Relaxed structures from a DFT study of Ni on Ti's site in TiO2 (I41/amd)

They can include metastable forms and reference structures, such as a clean host or a free molecule. Learned potentials proposed many of the starting structures, and made any amorphous part.

A periodic cell (NiO48Ti23, charge -2, atomic moments summing to 2 μB), relaxed in r2SCAN:
72
Lattice="0 0 9.58 -7.5551 7.5551 0 -9.4438 -1.8888 4.79" pbc="T T T"
Ti -3.734 2.827 1.209
Ti -7.561 6.656 1.186
O -5.677 2.838 1.613
O -9.453 6.6 1.605
O -7.558 2.846 3.188
O -3.793 2.835 3.201
O -11.339 6.608 3.186
O -7.555 6.622 3.19
Ti -5.674 -0.94 3.591
Ti -9.436 2.79 3.63
Ti -5.659 2.836 3.581
Ti -9.445 6.602 3.605
O -9.441 0.943 3.912
O -5.673 0.945 3.996
O -1.908 0.947 3.995
O -13.217 4.721 3.997
O -9.444 4.735 3.984
O -5.666 4.729 3.999
O -9.451 -0.993 5.569
O -5.662 -0.95 5.575
O -13.238 2.839 5.575
O -5.661 2.843 5.581
O -9.443 2.882 5.571
O -9.449 6.621 5.571
Ni -9.446 0.945 5.988
Ti -1.896 0.938 5.987
Ti -5.71 0.95 5.999
Ti -13.221 4.721 5.987
Ti -9.438 4.677 5.976
Ti -5.665 4.724 5.987
O -11.382 0.946 6.407
O -7.506 0.947 6.407
O -3.769 0.95 6.404
O -15.105 4.718 6.401
O -11.338 4.739 6.4
O -7.547 4.749 6.395
O -5.649 0.934 7.991
O -1.885 0.919 7.977
O -13.22 4.715 7.977
O -9.441 4.698 7.979
O -5.659 4.704 7.975
O -9.442 0.939 8.065
Ti -11.292 0.936 8.345
Ti -7.594 0.951 8.345
Ti -3.785 0.939 8.373
Ti -15.114 4.732 8.384
Ti -11.329 4.711 8.384
Ti -7.553 4.727 8.393
O -7.532 -0.948 8.79
O -11.339 2.835 8.79
O -7.528 2.829 8.786
O -3.755 2.831 8.787
O -11.318 6.603 8.789
O -7.541 6.595 8.774
O -11.344 0.947 10.38
O -7.555 0.943 10.38
O -3.8 0.935 10.371
O -15.108 4.724 10.368
O -11.348 4.721 10.368
O -7.561 4.713 10.361
Ti -7.573 -0.923 10.778
Ti -11.314 2.813 10.778
Ti -7.549 2.84 10.777
Ti -11.333 6.608 10.778
O -9.442 -0.944 11.174
O -5.667 -0.943 11.188
O -13.221 2.845 11.187
O -9.447 2.843 11.175
O -7.552 -0.962 12.764
O -11.335 2.84 12.764
Ti -9.451 -0.908 13.208
Ti -13.213 2.828 13.171

A periodic cell (NiO48Ti23), relaxed in r2SCAN:
72
Lattice="0 0 9.58 -7.5551 7.5551 0 -9.4438 -1.8888 4.79" pbc="T T T"
Ti -3.75 2.818 1.159
Ti -7.56 6.628 1.253
O -5.655 2.834 1.59
O -9.454 6.61 1.63
O -3.735 2.816 3.143
O -7.531 2.802 3.195
O -11.331 6.568 3.199
O -7.558 6.569 3.211
Ti -5.676 -0.956 3.596
Ti -9.433 2.819 3.644
Ti -5.653 2.845 3.573
Ti -9.461 6.597 3.625
O -5.628 0.943 3.987
O -1.872 0.918 4.003
O -13.208 4.714 4.001
O -5.636 4.716 4
O -9.439 0.937 4.129
O -9.425 4.673 4.055
O -5.677 -0.953 5.577
O -9.439 -0.92 5.647
O -13.222 2.829 5.577
O -9.45 2.795 5.649
O -5.655 2.84 5.569
O -9.438 6.596 5.607
Ti -5.684 0.944 5.949
Ni -9.441 0.939 5.994
Ti -1.881 0.936 6
Ti -13.217 4.713 5.994
Ti -9.432 4.689 6.041
Ti -5.658 4.716 5.992
O -11.295 0.927 6.341
O -7.583 0.962 6.341
O -3.781 0.945 6.385
O -15.103 4.721 6.414
O -11.333 4.728 6.413
O -7.539 4.734 6.421
O -9.439 0.938 7.861
O -5.696 0.926 7.937
O -1.898 0.937 7.987
O -13.216 4.705 7.993
O -9.43 4.72 8.004
O -5.656 4.725 7.989
Ti -11.32 0.93 8.342
Ti -7.556 0.943 8.336
Ti -3.782 0.921 8.363
Ti -15.1 4.729 8.394
Ti -11.335 4.703 8.396
Ti -7.532 4.724 8.414
O -7.562 -0.944 8.786
O -11.305 2.817 8.789
O -7.541 2.84 8.793
O -3.781 2.818 8.775
O -11.334 6.599 8.79
O -7.544 6.64 8.84
O -11.31 0.931 10.346
O -7.59 0.944 10.343
O -3.797 0.926 10.359
O -15.122 4.728 10.377
O -11.33 4.707 10.38
O -7.569 4.725 10.394
Ti -7.567 -0.936 10.784
Ti -11.313 2.809 10.784
Ti -7.548 2.823 10.78
Ti -11.332 6.601 10.783
O -9.445 -0.909 11.224
O -5.673 -0.935 11.191
O -13.21 2.833 11.189
O -9.434 2.81 11.224
O -7.556 -0.942 12.78
O -11.32 2.798 12.778
Ti -9.443 -0.948 13.231
Ti -13.204 2.832 13.173

A periodic cell (NiO48Ti23, atomic moments summing to 1.9 μB), relaxed in r2SCAN:
72
Lattice="0 0 9.58 -7.5551 7.5551 0 -9.4438 -1.8888 4.79" pbc="T T T"
Ti -3.764 2.825 1.158
Ti -7.561 6.627 1.214
O -5.677 2.836 1.598
O -9.457 6.584 1.607
O -7.567 2.815 3.187
O -3.795 2.83 3.18
O -11.334 6.62 3.189
O -7.559 6.582 3.192
Ti -5.668 -0.949 3.589
Ti -5.711 2.847 3.581
Ti -9.448 6.602 3.598
Ti -9.46 2.823 3.66
O -5.66 0.95 3.992
O -1.83 0.952 3.977
O -13.208 4.719 3.988
O -9.449 4.709 4.004
O -5.666 4.725 3.993
O -9.422 0.942 4.174
O -9.46 -0.977 5.609
O -5.67 -0.948 5.568
O -13.238 2.838 5.57
O -5.666 2.847 5.571
O -9.455 2.867 5.61
O -9.452 6.627 5.569
Ti -5.677 0.948 5.948
Ti -1.874 0.95 5.983
Ti -13.219 4.719 5.987
Ti -9.437 4.709 6.006
Ti -5.66 4.729 5.986
Ni -9.44 0.944 6.077
O -11.353 0.945 6.386
O -7.536 0.957 6.388
O -3.769 0.954 6.39
O -15.105 4.72 6.401
O -11.341 4.749 6.402
O -7.547 4.763 6.396
O -9.443 0.93 7.848
O -5.647 0.929 7.973
O -1.875 0.947 7.981
O -13.221 4.709 7.988
O -9.438 4.731 7.983
O -5.664 4.694 7.977
Ti -11.425 0.947 8.345
Ti -7.459 0.944 8.349
Ti -3.733 0.933 8.372
Ti -15.113 4.724 8.377
Ti -11.334 4.721 8.379
Ti -7.553 4.731 8.389
O -7.596 -0.934 8.766
O -11.271 2.818 8.767
O -7.589 2.823 8.762
O -3.77 2.825 8.781
O -11.315 6.604 8.784
O -7.534 6.621 8.794
O -7.557 0.946 10.349
O -11.356 0.945 10.351
O -3.791 0.932 10.361
O -15.117 4.738 10.366
O -11.349 4.708 10.364
O -7.569 4.708 10.36
Ti -7.572 -0.931 10.783
Ti -11.31 2.815 10.782
Ti -7.566 2.83 10.773
Ti -11.336 6.6 10.776
O -9.443 -0.888 11.21
O -5.673 -0.94 11.18
O -9.448 2.802 11.205
O -13.218 2.853 11.183
O -7.554 -0.939 12.769
O -11.33 2.792 12.769
Ti -9.429 -0.934 13.238
Ti -13.221 2.84 13.165

A periodic cell (NiO48Ti23, charge +2), relaxed in r2SCAN:
72
Lattice="0 0 9.58 -7.5551 7.5551 0 -9.4438 -1.8888 4.79" pbc="T T T"
Ti -3.804 2.851 1.17
Ti -7.518 6.445 1.278
O -5.697 2.858 1.607
O -9.392 6.804 1.595
O -7.581 2.741 3.195
O -3.771 2.824 3.166
O -7.544 6.52 3.23
O -11.298 6.577 3.157
Ti -5.642 -0.969 3.571
Ti -5.701 2.821 3.577
Ti -9.482 2.864 3.64
Ti -9.431 6.646 3.608
O -5.578 0.932 3.954
O -1.805 0.971 3.988
O -13.22 4.723 3.987
O -9.436 4.712 4.017
O -5.644 4.689 4.027
O -9.616 0.917 4.138
O -5.636 -0.962 5.557
O -13.231 2.835 5.565
O -5.852 2.781 5.59
O -9.433 2.856 5.612
O -9.463 6.639 5.575
O -8.865 -0.654 5.913
Ti -5.501 0.907 5.905
Ti -1.84 0.976 5.959
Ni -9.562 1.061 5.988
Ti -13.207 4.707 5.987
Ti -9.462 4.745 6.014
Ti -5.686 4.663 5.996
O -7.851 0.353 6.075
O -3.761 0.998 6.343
O -11.357 0.943 6.363
O -15.095 4.697 6.415
O -11.334 4.727 6.409
O -7.569 4.783 6.437
O -5.829 0.948 7.794
O -9.421 1.12 7.838
O -1.927 0.941 7.969
O -13.223 4.72 7.984
O -9.445 4.789 8
O -5.692 4.777 7.994
Ti -11.364 0.985 8.335
Ti -7.617 0.927 8.434
Ti -3.782 0.953 8.383
Ti -15.087 4.697 8.404
Ti -11.342 4.736 8.398
Ti -7.563 4.726 8.382
O -7.605 -0.963 8.794
O -3.848 2.833 8.763
O -11.354 2.854 8.792
O -7.552 2.869 8.795
O -11.39 6.636 8.77
O -7.56 6.768 8.966
O -7.591 0.932 10.325
O -11.301 0.957 10.342
O -3.836 0.959 10.328
O -15.109 4.705 10.393
O -11.279 4.746 10.382
O -7.612 4.704 10.424
Ti -7.486 -1.015 10.777
Ti -11.338 2.839 10.778
Ti -7.587 2.782 10.804
Ti -11.274 6.63 10.769
O -9.433 -0.912 11.232
O -5.651 -0.938 11.162
O -13.245 2.778 11.173
O -9.458 2.804 11.213
O -7.537 -0.902 12.761
O -11.353 2.848 12.763
Ti -9.427 -0.885 13.121
Ti -13.235 2.842 13.158

A periodic cell (NiO48Ti23, charge +2, atomic moments summing to 1.9 μB), relaxed in r2SCAN:
72
Lattice="0 0 9.58 -7.5551 7.5551 0 -9.4438 -1.8888 4.79" pbc="T T T"
Ti -3.886 2.839 1.156
Ti -7.503 6.484 1.271
O -5.707 2.869 1.599
O -9.388 6.798 1.601
O -3.772 2.836 3.143
O -7.574 2.752 3.184
O -11.301 6.583 3.161
O -7.531 6.565 3.227
Ti -5.638 -0.965 3.573
Ti -9.466 2.837 3.636
Ti -5.703 2.82 3.597
Ti -9.423 6.629 3.605
O -5.586 0.934 3.957
O -1.835 0.968 3.996
O -13.229 4.722 3.998
O -9.44 4.716 4.008
O -5.647 4.692 4.035
O -9.648 0.932 4.063
O -5.66 -0.96 5.565
O -13.17 2.818 5.568
O -5.848 2.788 5.588
O -9.306 2.863 5.606
O -9.453 6.637 5.572
O -8.812 -0.737 5.723
Ti -5.514 0.911 5.92
O -7.936 0.334 6.044
Ti -1.831 0.948 5.969
Ni -9.638 1.043 6.029
Ti -13.191 4.707 5.991
Ti -9.436 4.728 6.003
Ti -5.687 4.678 6.012
O -11.343 0.927 6.348
O -3.768 0.984 6.35
O -15.072 4.629 6.425
O -11.316 4.703 6.403
O -7.556 4.818 6.449
O -5.868 0.949 7.784
O -9.451 1.062 7.923
O -1.931 0.926 7.966
O -13.207 4.735 7.983
O -9.438 4.797 8.001
O -5.687 4.775 8.006
Ti -11.371 0.982 8.416
Ti -3.772 0.95 8.366
Ti -15.074 4.689 8.406
Ti -11.325 4.745 8.393
Ti -7.565 4.759 8.403
Ti -7.644 0.921 8.468
O -7.593 -0.964 8.798
O -3.88 2.826 8.753
O -11.354 2.858 8.8
O -7.573 2.882 8.802
O -11.4 6.641 8.775
O -7.566 6.767 8.958
O -7.576 0.936 10.345
O -3.806 0.965 10.332
O -11.331 0.958 10.363
O -15.088 4.705 10.397
O -7.612 4.724 10.429
O -11.272 4.751 10.383
Ti -7.486 -1.012 10.778
Ti -7.614 2.805 10.784
Ti -11.345 2.856 10.791
Ti -11.272 6.629 10.776
O -9.428 -0.906 11.212
O -5.64 -0.933 11.164
O -13.243 2.79 11.18
O -9.461 2.806 11.204
O -7.531 -0.896 12.747
O -11.351 2.866 12.764
Ti -9.414 -0.848 13.121
Ti -13.229 2.841 13.162

A periodic cell (NiO48Ti23, charge +4), relaxed in r2SCAN:
72
Lattice="0 0 9.58 -7.5551 7.5551 0 -9.4438 -1.8888 4.79" pbc="T T T"
Ti -3.806 2.861 1.187
Ti -7.552 6.391 1.242
O -5.672 2.825 1.595
O -9.418 6.708 1.563
O -7.589 2.65 3.212
O -3.784 2.815 3.171
O -11.314 6.64 3.165
O -7.553 6.571 3.167
Ti -5.644 -0.931 3.563
Ti -5.691 2.825 3.593
Ti -9.445 3.054 3.564
Ti -9.447 6.731 3.575
O -5.639 0.937 3.995
O -1.83 1.001 3.954
O -13.16 4.74 3.968
O -5.686 4.702 3.96
O -9.414 4.772 3.961
O -9.443 0.044 4.797
O -9.447 2.792 5.489
O -9.508 6.621 5.55
O -5.734 -0.924 5.566
O -5.679 2.835 5.572
O -13.264 2.858 5.586
O -9.421 -0.785 5.852
Ti -1.956 1.006 5.926
Ti -5.685 0.948 5.969
Ti -5.64 4.711 5.968
Ti -13.211 4.75 5.963
Ti -9.463 4.782 6.032
Ni -9.458 1.175 6.274
O -15.133 4.757 6.326
O -7.628 1.029 6.437
O -3.799 0.971 6.35
O -11.276 1.07 6.44
O -11.337 4.734 6.372
O -7.551 4.726 6.39
O -1.853 1.033 7.904
O -13.234 4.768 7.938
O -5.662 0.919 7.958
O -9.445 4.675 7.954
O -5.657 4.763 7.964
O -9.446 1.251 8.052
Ti -7.522 4.612 8.326
Ti -7.505 0.928 8.385
Ti -11.404 1.046 8.406
Ti -3.771 0.993 8.359
Ti -15.097 4.697 8.365
Ti -11.358 4.771 8.376
O -7.586 -0.947 8.736
O -7.439 2.823 8.825
O -11.438 2.895 8.814
O -3.8 2.853 8.783
O -11.286 6.649 8.762
O -7.588 6.552 8.828
O -3.731 0.988 10.348
O -15.037 4.704 10.322
O -7.636 0.907 10.365
O -11.294 0.977 10.371
O -7.572 4.652 10.423
O -11.311 4.766 10.377
Ti -7.472 -0.983 10.7
Ti -11.301 6.65 10.739
Ti -7.565 2.722 10.81
Ti -11.336 2.876 10.785
O -9.444 -1.127 11.019
O -5.645 -0.891 11.153
O -13.207 2.839 11.197
O -9.444 2.893 11.181
O -7.576 -0.94 12.708
Ti -9.434 -1.276 12.831
O -11.295 2.738 12.795
Ti -13.21 2.855 13.162

A periodic cell (NiO48Ti23, charge +4, atomic moments summing to 3.6 μB), relaxed in r2SCAN:
72
Lattice="0 0 9.58 -7.5551 7.5551 0 -9.4438 -1.8888 4.79" pbc="T T T"
Ti -3.895 2.865 1.157
Ti -7.537 6.367 1.251
O -5.704 2.821 1.583
O -9.401 6.709 1.562
O -3.816 2.827 3.143
O -7.613 2.661 3.193
O -7.544 6.57 3.172
O -11.312 6.659 3.155
Ti -9.436 6.739 3.542
Ti -5.637 -0.938 3.562
Ti -5.738 2.819 3.596
Ti -9.471 3.078 3.57
O -1.817 1.025 3.938
O -9.431 4.808 3.915
O -5.642 0.941 3.995
O -13.181 4.74 3.975
O -5.698 4.693 3.969
O -9.433 0.006 4.796
O -9.434 2.855 5.449
O -9.498 6.635 5.521
O -5.76 -0.921 5.561
O -13.212 2.842 5.582
O -5.698 2.831 5.568
O -9.422 -0.762 5.873
Ti -5.645 0.946 5.949
Ti -1.934 0.982 5.92
Ti -13.213 4.748 5.963
Ti -5.656 4.71 5.974
Ti -9.465 4.784 5.988
O -3.789 0.948 6.344
Ni -9.45 1.282 6.406
O -15.122 4.728 6.354
O -11.334 4.768 6.367
O -7.559 4.765 6.384
O -11.223 1.142 6.455
O -7.653 1.086 6.491
O -1.83 1.029 7.887
O -13.217 4.734 7.948
O -9.446 4.686 7.929
O -5.619 0.917 7.96
O -5.672 4.711 7.969
O -9.462 1.118 8.186
Ti -7.547 4.609 8.321
Ti -7.396 0.903 8.427
Ti -3.714 0.988 8.367
Ti -15.088 4.677 8.351
Ti -11.343 4.787 8.362
Ti -11.511 1.044 8.489
O -7.572 -0.955 8.724
O -7.56 2.793 8.792
O -3.808 2.85 8.772
O -11.35 2.88 8.792
O -7.574 6.54 8.835
O -11.269 6.651 8.763
O -3.678 0.998 10.344
O -15.032 4.698 10.325
O -7.573 0.895 10.374
O -11.383 0.979 10.395
O -7.579 4.631 10.395
O -11.313 4.766 10.362
Ti -7.452 -1.004 10.701
Ti -7.618 2.719 10.802
Ti -11.351 2.902 10.801
Ti -11.283 6.648 10.75
O -9.432 -1.107 11.003
O -5.629 -0.898 11.147
O -13.222 2.858 11.192
O -9.467 2.851 11.174
O -7.567 -0.948 12.69
Ti -9.411 -1.294 12.821
O -11.312 2.752 12.779
Ti -13.222 2.855 13.165

A periodic cell (NiO48Ti23, charge -4), relaxed in r2SCAN:
72
Lattice="0 0 9.58 -7.5551 7.5551 0 -9.4438 -1.8888 4.79" pbc="T T T"
Ti -7.572 6.692 1.138
Ti -3.734 2.819 1.219
O -5.66 2.865 1.605
O -9.442 6.616 1.578
O -3.816 2.809 3.205
O -7.562 2.866 3.167
O -11.329 6.613 3.171
O -7.552 6.641 3.173
Ti -5.675 -0.948 3.568
O -9.45 0.934 3.619
Ti -9.443 2.736 3.63
Ti -5.661 2.829 3.57
Ti -9.434 6.59 3.6
O -5.696 0.939 3.983
O -1.908 0.952 3.975
O -13.218 4.726 3.988
O -9.44 4.739 3.952
O -5.667 4.731 3.98
O -9.478 -0.93 5.504
O -9.45 2.819 5.522
O -9.463 6.606 5.548
O -5.674 -0.953 5.565
O -13.234 2.84 5.566
O -5.668 2.842 5.574
Ti -9.434 4.636 5.924
Ti -5.712 0.949 6
Ti -1.895 0.948 5.964
Ti -13.226 4.722 5.975
Ti -5.664 4.737 5.973
Ni -9.435 0.835 6.367
O -3.782 0.938 6.379
O -11.352 0.98 6.432
O -7.537 0.993 6.422
O -15.111 4.744 6.373
O -11.334 4.718 6.378
O -7.559 4.731 6.37
O -1.889 0.874 7.946
O -5.626 0.896 7.986
O -13.228 4.737 7.953
O -9.447 4.666 7.975
O -5.663 4.727 7.955
Ti -11.277 0.937 8.339
Ti -7.599 0.967 8.334
Ti -3.779 0.94 8.355
O -9.442 1.016 8.436
Ti -15.117 4.737 8.37
Ti -11.311 4.705 8.37
Ti -7.554 4.725 8.382
O -7.53 6.59 8.748
O -7.538 -0.937 8.765
O -11.412 2.84 8.779
O -7.472 2.839 8.775
O -3.743 2.837 8.764
O -11.317 6.599 8.776
O -15.103 4.722 10.341
O -7.546 4.726 10.35
O -11.407 0.947 10.421
O -7.463 0.945 10.418
O -3.78 0.939 10.359
O -11.328 4.724 10.353
Ti -7.577 -0.893 10.758
Ti -11.316 2.808 10.768
Ti -7.566 2.855 10.773
Ti -11.335 6.603 10.761
O -9.445 -0.972 11.101
O -9.442 2.848 11.099
O -5.653 -0.974 11.171
O -13.229 2.863 11.175
O -7.548 -0.983 12.738
O -11.335 2.875 12.744
Ti -9.452 -0.892 13.171
Ti -13.213 2.816 13.156

A periodic cell (NiO48Ti23, charge -4, atomic moments summing to 2 μB), relaxed in r2SCAN:
72
Lattice="0 0 9.58 -7.5551 7.5551 0 -9.4438 -1.8888 4.79" pbc="T T T"
Ti -3.75 2.832 1.21
Ti -7.573 6.657 1.189
O -5.665 2.829 1.611
O -9.443 6.588 1.598
O -7.551 2.845 3.187
O -3.792 2.838 3.203
O -11.329 6.608 3.186
O -7.553 6.626 3.189
Ti -5.669 -0.955 3.589
Ti -9.438 2.774 3.631
Ti -5.654 2.825 3.579
Ti -9.442 6.593 3.604
O -9.445 0.943 3.907
O -5.671 0.947 3.996
O -1.905 0.947 3.996
O -13.223 4.725 3.997
O -9.435 4.739 3.979
O -5.668 4.724 3.998
O -9.442 -0.988 5.57
O -5.666 -0.95 5.581
O -13.231 2.84 5.58
O -5.657 2.837 5.587
O -9.452 2.885 5.568
O -9.453 6.613 5.572
Ni -9.447 0.948 5.989
Ti -5.707 0.962 5.997
Ti -1.895 0.96 5.984
Ti -13.23 4.729 5.988
Ti -9.441 4.694 5.978
Ti -5.67 4.735 5.991
O -11.381 0.944 6.408
O -7.514 0.948 6.408
O -3.779 0.939 6.402
O -15.104 4.707 6.395
O -11.345 4.738 6.397
O -7.557 4.74 6.393
O -1.89 0.933 7.978
O -5.66 0.95 7.992
O -13.23 4.732 7.979
O -9.449 4.723 7.981
O -5.665 4.724 7.976
O -9.446 0.953 8.071
Ti -11.274 0.933 8.342
Ti -7.567 0.943 8.347
Ti -3.767 0.931 8.37
Ti -15.104 4.723 8.386
Ti -11.315 4.703 8.383
Ti -7.544 4.712 8.391
O -7.546 -0.948 8.79
O -11.353 2.832 8.789
O -7.546 2.832 8.785
O -3.771 2.834 8.786
O -11.339 6.609 8.789
O -7.556 6.601 8.776
O -11.336 0.943 10.389
O -7.541 0.942 10.387
O -3.785 0.941 10.376
O -15.1 4.718 10.37
O -11.331 4.718 10.371
O -7.545 4.716 10.366
Ti -7.58 -0.915 10.779
Ti -11.327 2.826 10.78
Ti -7.572 2.844 10.781
Ti -11.344 6.615 10.775
O -9.444 -0.964 11.17
O -5.661 -0.96 11.183
O -13.221 2.833 11.184
O -9.439 2.835 11.168
O -7.55 -0.957 12.764
O -11.331 2.851 12.764
Ti -9.44 -0.931 13.202
Ti -13.207 2.817 13.171

A periodic cell (NiO48Ti23, charge -1, atomic moments summing to 1 μB), relaxed in r2SCAN:
72
Lattice="0 0 9.58 -7.5551 7.5551 0 -9.4438 -1.8888 4.79" pbc="T T T"
Ti -3.745 2.817 1.188
Ti -7.558 6.632 1.221
O -5.677 2.826 1.613
O -9.454 6.598 1.618
O -7.553 2.809 3.205
O -3.77 2.828 3.184
O -11.332 6.588 3.195
O -7.554 6.587 3.203
Ti -5.671 -0.949 3.6
Ti -5.669 2.836 3.585
Ti -9.448 6.611 3.614
Ti -9.439 2.826 3.664
O -5.639 0.941 3.997
O -1.878 0.94 3.994
O -13.21 4.713 4
O -9.439 4.711 4.013
O -5.652 4.719 4.003
O -9.435 0.936 4.135
O -9.443 -0.984 5.619
O -5.661 -0.956 5.58
O -13.234 2.831 5.579
O -5.655 2.841 5.581
O -9.445 2.858 5.621
O -9.435 6.619 5.585
Ni -9.441 0.939 5.995
Ti -5.689 0.944 5.978
Ti -1.879 0.941 5.997
Ti -13.216 4.713 5.994
Ti -9.431 4.685 6.011
Ti -5.658 4.719 5.993
O -11.36 0.935 6.368
O -7.519 0.949 6.368
O -3.76 0.953 6.404
O -15.101 4.709 6.41
O -11.334 4.739 6.409
O -7.539 4.744 6.408
O -9.438 0.932 7.855
O -5.662 0.922 7.976
O -1.88 0.934 7.996
O -13.215 4.704 7.99
O -9.433 4.712 7.994
O -5.655 4.706 7.984
Ti -11.328 0.937 8.323
Ti -7.549 0.937 8.321
Ti -3.767 0.928 8.376
Ti -15.107 4.725 8.389
Ti -11.327 4.705 8.39
Ti -7.542 4.709 8.404
O -7.553 -0.949 8.786
O -11.307 2.821 8.786
O -7.541 2.821 8.783
O -3.774 2.82 8.786
O -11.32 6.597 8.794
O -7.534 6.604 8.802
O -7.586 0.938 10.349
O -11.312 0.938 10.351
O -3.8 0.924 10.372
O -15.115 4.727 10.377
O -11.336 4.706 10.377
O -7.572 4.702 10.375
Ti -7.57 -0.931 10.784
Ti -11.308 2.804 10.784
Ti -7.554 2.821 10.782
Ti -11.332 6.598 10.784
O -9.44 -0.915 11.219
O -5.673 -0.941 11.193
O -13.209 2.835 11.191
O -9.441 2.81 11.218
O -7.552 -0.945 12.782
O -11.324 2.803 12.781
Ti -9.438 -0.953 13.246
Ti -13.208 2.824 13.178

A periodic cell (NiO48Ti23, charge -1, atomic moments summing to 2.9 μB), relaxed in r2SCAN:
72
Lattice="0 0 9.58 -7.5551 7.5551 0 -9.4438 -1.8888 4.79" pbc="T T T"
Ti -3.746 2.821 1.192
Ti -7.555 6.656 1.199
O -5.676 2.832 1.616
O -9.445 6.597 1.612
O -7.561 2.832 3.192
O -3.799 2.816 3.211
O -11.325 6.601 3.193
O -7.552 6.601 3.197
Ti -5.66 -0.952 3.595
Ti -9.447 2.776 3.627
Ti -5.689 2.83 3.592
Ti -9.436 6.579 3.613
O -9.431 0.936 3.961
O -5.67 0.938 4
O -1.858 0.937 3.998
O -13.21 4.713 3.999
O -9.434 4.706 4.011
O -5.665 4.72 4
O -5.646 -0.957 5.579
O -9.449 -0.945 5.585
O -13.25 2.832 5.579
O -9.443 2.822 5.587
O -5.661 2.838 5.583
O -9.456 6.602 5.583
Ti -5.689 0.94 5.983
Ti -1.884 0.928 5.994
Ti -13.217 4.713 5.992
Ti -9.434 4.667 5.99
Ti -5.663 4.718 5.99
Ni -9.44 0.94 6.093
O -11.388 0.945 6.423
O -7.492 0.943 6.423
O -3.761 0.949 6.407
O -15.104 4.733 6.403
O -11.332 4.715 6.404
O -7.548 4.743 6.402
O -9.439 0.927 7.96
O -5.633 0.928 8.002
O -1.87 0.914 7.983
O -13.215 4.704 7.986
O -9.435 4.698 7.987
O -5.663 4.696 7.982
Ti -11.382 0.928 8.372
Ti -7.495 0.947 8.371
Ti -3.745 0.931 8.382
Ti -15.11 4.721 8.387
Ti -11.325 4.708 8.387
Ti -7.553 4.739 8.403
O -7.555 -0.945 8.787
O -11.305 2.816 8.788
O -7.555 2.824 8.787
O -3.746 2.823 8.79
O -11.305 6.595 8.791
O -7.535 6.609 8.802
O -11.345 0.936 10.381
O -7.553 0.941 10.38
O -3.793 0.927 10.373
O -15.106 4.723 10.371
O -11.345 4.709 10.371
O -7.558 4.719 10.374
Ti -7.563 -0.936 10.786
Ti -11.315 2.811 10.787
Ti -7.55 2.839 10.782
Ti -11.326 6.6 10.782
O -9.435 -0.937 11.186
O -5.66 -0.946 11.189
O -13.221 2.839 11.188
O -9.446 2.826 11.186
O -7.542 -0.969 12.769
O -11.335 2.826 12.769
Ti -9.429 -0.903 13.207
Ti -13.219 2.826 13.174

A periodic cell (NiO48Ti23, charge +1, atomic moments summing to 0.8 μB), relaxed in r2SCAN:
72
Lattice="0 0 9.58 -7.5551 7.5551 0 -9.4438 -1.8888 4.79" pbc="T T T"
Ti -3.765 2.815 1.146
Ti -7.561 6.616 1.248
O -5.657 2.832 1.585
O -9.454 6.606 1.623
O -3.727 2.821 3.138
O -7.531 2.796 3.199
O -11.326 6.571 3.198
O -7.555 6.565 3.209
Ti -5.672 -0.952 3.583
Ti -9.435 2.821 3.634
Ti -5.654 2.845 3.569
Ti -9.456 6.596 3.62
O -5.614 0.942 3.979
O -1.86 0.921 3.991
O -13.205 4.716 3.994
O -5.635 4.714 3.993
O -9.44 0.937 4.128
O -9.425 4.672 4.051
O -5.681 -0.952 5.579
O -13.224 2.829 5.576
O -5.662 2.837 5.568
O -9.44 6.597 5.603
O -9.448 -0.916 5.659
O -9.44 2.789 5.667
Ti -5.672 0.943 5.945
Ni -9.444 0.939 5.989
Ti -1.875 0.934 5.995
Ti -13.219 4.709 5.991
Ti -9.431 4.699 6.043
Ti -5.656 4.716 5.993
O -11.291 0.931 6.314
O -7.588 0.945 6.31
O -3.778 0.939 6.376
O -15.106 4.729 6.402
O -11.332 4.719 6.4
O -7.54 4.721 6.412
O -9.434 0.936 7.847
O -5.702 0.936 7.927
O -1.9 0.949 7.984
O -13.215 4.697 7.983
O -9.433 4.735 7.998
O -5.66 4.737 7.984
Ti -11.319 0.933 8.34
Ti -7.56 0.943 8.341
Ti -3.785 0.927 8.356
Ti -15.099 4.729 8.396
Ti -11.337 4.71 8.398
Ti -7.539 4.728 8.414
O -7.557 -0.946 8.78
O -11.292 2.815 8.782
O -7.548 2.842 8.788
O -3.795 2.82 8.768
O -11.342 6.601 8.785
O -7.546 6.641 8.839
O -11.309 0.928 10.337
O -7.593 0.941 10.335
O -3.788 0.928 10.357
O -15.116 4.723 10.375
O -11.336 4.704 10.375
O -7.567 4.722 10.395
Ti -7.564 -0.942 10.778
Ti -11.311 2.802 10.774
Ti -7.553 2.817 10.771
Ti -11.332 6.594 10.774
O -9.442 -0.927 11.224
O -5.672 -0.934 11.187
O -13.205 2.821 11.185
O -9.434 2.814 11.226
O -7.557 -0.93 12.782
O -11.318 2.797 12.784
Ti -9.444 -0.946 13.221
Ti -13.21 2.838 13.161
